Magnetic moments of Eu3Ag8B6 (Fmmm)

The starting structure is that of Eu3Rh8B6 (Fmmm), with Rh replaced by Ag.

VASP relaxed the atoms and the lattice in PBE+U, with PBE PAW potentials (B, Ag, Eu), a 520 eV cutoff, Gaussian smearing of 0.1 eV, U = 6 eV on Eu f and 5×5×5 k-points along the computed cell's own vectors. The spins are collinear and spin–orbit coupling is left out, so no moment has an orbital part. An atom's moment is the part within a sphere round it, so the atoms' moments needn't add up to the cell's. In a test, a search of spin orders like the one below ended with antiparallel spins for three in four known antiferromagnets, and with parallel ones for seven in eight ferromagnets.

Computing times, on virtual CPUs of a shared server
Method | k-points | Work | Runs | Total CPU time
PBE+U (VASP) | 5×5×5 | 1 cell of 17 atoms, relaxed | 5 | 15 h
A total includes any relaxation, mostly from another method's geometry, and further runs for band edges, spin states, other properties or references, whose cells and meshes can differ.

A machine-learned potential finds that the relaxed structure, once disturbed, distorts and gains about 44 meV per atom or more. The atoms moved far, or the cell changed much in shape, as it relaxed. So its bonds may not be those of the starting structure. The PBE+U formation energy is against the pure elements, each relaxed by the same method, and has no fitted corrections. In a test on known compounds, such values lay typically 0.05 eV per atom from measured enthalpies, and over 0.18 in one case of ten.

Net spin moment of the 17-atom cell: PBE+U gives 21.64 μB
Formation energy: PBE+U gives 0.338 eV/atom
Volume: PBE+U gives 16.36 Å³ per atom

In PBE+U the state given has parallel spins, and no gap or one of under 0.1 eV. Its spins started with sizes of 7 μB on Eu. The crystal was first relaxed from a start with parallel spins, and two other patterns of signs were then tried at that geometry. The first state is the one given. The nearest other had antiparallel spins that don't cancel, with a net moment of 7.37 μB for this cell, and lay 11 meV per atom of Eu above it. An order that wasn't tried may lie lower. The relaxation kept the symmetry of the atoms and their starting spins. Any distortions of under 0.02 Å were then averaged out.

As the formation energy is positive, the crystal is unstable against its elements in this method.

The crystal is orthorhombic, Fmmm (No. 69), with a = 5.782 Å, b = 9.866 Å, c = 19.501 Å. These and the sites are of the conventional cell, and the computed one has 17 atoms.

Element | Site | Position | Spin moment in PBE+U (μB)
B | 8h | 0, 0.1949, 0 | 0.00
B | 16m | 0, 0.0828, 0.1828 | −0.02
Ag | 16j | 1/4, 1/4, 0.0925 | 0.02
Ag | 8f | 1/4, 1/4, 1/4 | 0.00
Ag | 8i | 0, 0, 0.0707 | 0.01
Eu | 8i | 0, 0, 0.3182 | 6.71
Eu | 4b | 0, 0, 1/2 | 6.78